Relaxed structures: HoNi2B2C

Films of HoNi2B2C with (100) faces were cut to different thicknesses. Each has the bulk's composition, and bare surfaces. The in-plane lattice was held at the bulk's, and all atoms relaxed.

HoNi2B2C (I4/mmm), spin-polarized, relaxed in PBEsol (our DFT code):
{"group": "I4/mmm", "cell": {"a": 3.486, "c": 10.337}, "sites": [["B", "4e", 0, 0, 0.3559], ["C", "2b", 0, 0, 0.5], ["Ho", "2a", 0, 0, 0], ["Ni", "4d", 0, 0.5, 0.25]]}

HoNi2B2C (I4/mmm), spin-polarized, relaxed in r2SCAN (VASP):
{"group": "I4/mmm", "cell": {"a": 3.516, "c": 10.35}, "sites": [["B", "4e", 0, 0, 0.3558], ["C", "2b", 0, 0, 0.5], ["Ho", "2a", 0, 0, 0], ["Ni", "4d", 0, 0.5, 0.25]]}
